Relaxed structures: BN

Biaxial strain was applied to BN in the (001) plane. Positive strain is tensile. The atoms and the rest of the lattice relaxed, so that the only stress is the imposed one.

BN (F-43m), -1.5% biaxial strain in the (001) plane, relaxed in PBEsol (ABINIT):
{"group": "I-4m2", "cell": {"a": 2.513, "c": 3.632}, "sites": [["B", "2a", 0, 0, 0], ["N", "2c", 0, 0.5, 0.25]]}

BN (F-43m), -1.5% biaxial strain in the (001) plane, relaxed in PBE+D3 (VASP):
{"group": "I-4m2", "cell": {"a": 2.519, "c": 3.64}, "sites": [["B", "2a", 0, 0, 0], ["N", "2c", 0, 0.5, 0.25]]}

BN (F-43m), -1.5% biaxial strain in the (001) plane, relaxed in r2SCAN (GPAW):
{"group": "I-4m2", "cell": {"a": 2.514, "c": 3.632}, "sites": [["B", "2a", 0, 0, 0], ["N", "2c", 0, 0.5, 0.25]]}

BN (F-43m), +1.5% biaxial strain in the (001) plane, relaxed in PBEsol (ABINIT):
{"group": "I-4m2", "cell": {"a": 2.589, "c": 3.583}, "sites": [["B", "2a", 0, 0, 0], ["N", "2d", 0, 0.5, 0.75]]}

BN (F-43m), +1.5% biaxial strain in the (001) plane, relaxed in PBE+D3 (VASP):
{"group": "I-4m2", "cell": {"a": 2.595, "c": 3.592}, "sites": [["B", "2a", 0, 0, 0], ["N", "2c", 0, 0.5, 0.25]]}

BN (F-43m), +1.5% biaxial strain in the (001) plane, relaxed in r2SCAN (GPAW):
{"group": "I-4m2", "cell": {"a": 2.59, "c": 3.586}, "sites": [["B", "2a", 0, 0, 0], ["N", "2c", 0, 0.5, 0.25]]}

BN (F-43m), +3% biaxial strain in the (001) plane, relaxed in PBEsol (ABINIT):
{"group": "I-4m2", "cell": {"a": 2.628, "c": 3.557}, "sites": [["B", "2a", 0, 0, 0], ["N", "2c", 0, 0.5, 0.25]]}

BN (F-43m), +3% biaxial strain in the (001) plane, relaxed in PBE+D3 (VASP):
{"group": "I-4m2", "cell": {"a": 2.634, "c": 3.568}, "sites": [["B", "2a", 0, 0, 0], ["N", "2c", 0, 0.5, 0.25]]}

BN (F-43m), +3% biaxial strain in the (001) plane, relaxed in r2SCAN (GPAW):
{"group": "I-4m2", "cell": {"a": 2.629, "c": 3.562}, "sites": [["B", "2a", 0, 0, 0], ["N", "2c", 0, 0.5, 0.25]]}

BN (F-43m), +3% biaxial strain in the (001) plane, other dimensions held, relaxed in PBEsol (ABINIT):
{"group": "I-4m2", "cell": {"a": 2.628, "c": 3.608}, "sites": [["B", "2a", 0, 0, 0], ["N", "2c", 0, 0.5, 0.25]]}

BN (F-43m), +3% biaxial strain in the (001) plane, other dimensions held, relaxed in PBE+D3 (VASP):
{"group": "I-4m2", "cell": {"a": 2.634, "c": 3.616}, "sites": [["B", "2a", 0, 0, 0], ["N", "2c", 0, 0.5, 0.25]]}

BN (F-43m), +3% biaxial strain in the (001) plane, other dimensions held, relaxed in r2SCAN (GPAW):
{"group": "I-4m2", "cell": {"a": 2.629, "c": 3.609}, "sites": [["B", "2a", 0, 0, 0], ["N", "2c", 0, 0.5, 0.25]]}
